Monoclinic AgLaPdPtAl2 from first principles

AgLaPdPtAl2 was modelled from MgLaPt2Al2 (P-3m1) by replacing Mg by Ag, then making a 1 + 1 superlattice of Pt and Pd (11-20) planes.

How was it computed?
r2SCAN: meta-GGA DFT (our DFT code), gave the structure
HSE06: hybrid DFT (our DFT code), relaxed for itself
PBEsol: plane-wave DFT (our DFT code), relaxed for itself
SevenNet-l3i5: machine-learned potential, relaxed for itself

Computing times, on virtual CPUs of a shared AMD EPYC server
Method | k-points | One run
r2SCAN (our DFT code) | 7×5×4 | 94 s on 1 CPU
r2SCAN (VASP) | 7×5×4 | not given
PBEsol (our DFT code) | 7×5×4 | 62 s on 1 CPU
r2SCAN+SOC (our DFT code) | 7×5×4 | 1.7 min on 2 CPUs
HSE06 (our DFT code) | 7×5×4 | 60 s on 6 CPUs
SevenNet-l3i5 | n/a | under 1 s on 1 CPU
One run is the wall time to compute the 12-atom cell from scratch, at fixed geometry with those k-points, plus any analysis of its bands, orbitals and charges, which differs between methods.

HSE06 tends to make a metal's bands too wide and its moments too large, so a GGA is often nearer to measurement. The density of states is a broadened average over interpolated bands, and can be 20% or more from the value at the Fermi level itself.

What does the calculation predict?
Method | Formation energy (eV/atom) | Volume per atom (Å³) | Bulk modulus (GPa) | Density of states within 0.4 eV of E_F (states/eV per atom)
r2SCAN | −0.827 | 19.43 | n/a | 0.48
HSE06 | −0.895 | 19.44 | n/a | 0.44
PBEsol | −0.776 | 18.90 | n/a | 0.52
SevenNet-l3i5 | −0.810 | 19.74 | 100 | n/a

It has no band gap in r2SCAN. It has none in HSE06 either.

What is known of its stability?
At 0 K, SevenNet-l3i5 finds no imaginary vibration in a supercell of 48 atoms.

Where are the atoms?
data_AgLaPdPtAl2
_symmetry_space_group_name_H-M 'P2/m'
_symmetry_Int_Tables_number 10
_cell_length_a 7.057
_cell_length_b 4.377
_cell_length_c 7.549
_cell_angle_alpha 90
_cell_angle_beta 90.15
_cell_angle_gamma 90
loop_
_atom_site_label
_atom_site_fract_x
_atom_site_fract_y
_atom_site_fract_z
Ag1 0.5 0 0
Ag2 0.5 0.5 0.5
Al1 0.664 0 0.3295
Al2 0.3451 0.5 0.1641
La1 0 0 0
La2 0 0.5 0.5
Pd1 0.2934 0 0.3346
Pt1 0.7177 0.5 0.168